Trigonal Zr3Ta3Al2C4 from first principles

This crystal was built from Ti3Ta3Al2C4 (P3m1; itself made from Ti3AlC2 by substitution) by replacing Ti by Zr.

Method
Structure relaxed by r2SCAN in the program VASP. Relaxed separately: the machine-learned potential PET-MAD-S 1.6.

Computing times, on virtual CPUs of a shared Intel Xeon server
Method | k-points | One run
r2SCAN (VASP) | 12×12×2 | not given
r2SCAN (GPAW) | 12×12×2 | 3.8 min on 8 CPUs
PET-MAD-S 1.6 | n/a | under 1 s on 1 CPU
One run is the wall time to compute the 12-atom cell from scratch, at fixed geometry with those k-points, plus any analysis of its bands, orbitals and charges, which differs between methods.

The formation energy's elemental references include diamond-cubic C. The density of states is a broadened average over interpolated bands, and can be 20% or more from the value at the Fermi level itself.

Properties
Formation energy (eV/atom): r2SCAN gives −0.770, PET-MAD-S 1.6 gives −0.764
Volume per atom (Å³): r2SCAN gives 14.52, PET-MAD-S 1.6 gives 14.51
Bulk modulus (GPa): PET-MAD-S 1.6 gives 163
Density of states within 0.4 eV of E_F (states/eV per atom): r2SCAN gives 0.32

It has no band gap in r2SCAN, and the states at the Fermi level are mainly Zr d and Ta d.

Stability
At 0 K, PET-MAD-S 1.6 finds no imaginary vibration in a supercell of 48 atoms.

Structure
data_Zr3Ta3Al2C4
_symmetry_space_group_name_H-M 'P3m1'
_symmetry_Int_Tables_number 156
_cell_length_a 3.231
_cell_length_b 3.231
_cell_length_c 19.272
_cell_angle_alpha 90
_cell_angle_beta 90
_cell_angle_gamma 120
loop_
_atom_site_label
_atom_site_fract_x
_atom_site_fract_y
_atom_site_fract_z
C1 0.3333 0.6667 0.4247
C2 0.6667 0.3333 0.9341
C3 0.3333 0.6667 0.0825
C4 0.6667 0.3333 0.558
Al1 0 0 0.7464
Al2 0 0 0.2536
Zr1 0.3333 0.6667 0.8702
Zr2 0.3333 0.6667 0.6235
Zr3 0 0 0.0082
Ta1 0.6667 0.3333 0.366
Ta2 0.6667 0.3333 0.1414
Ta3 0 0 0.4914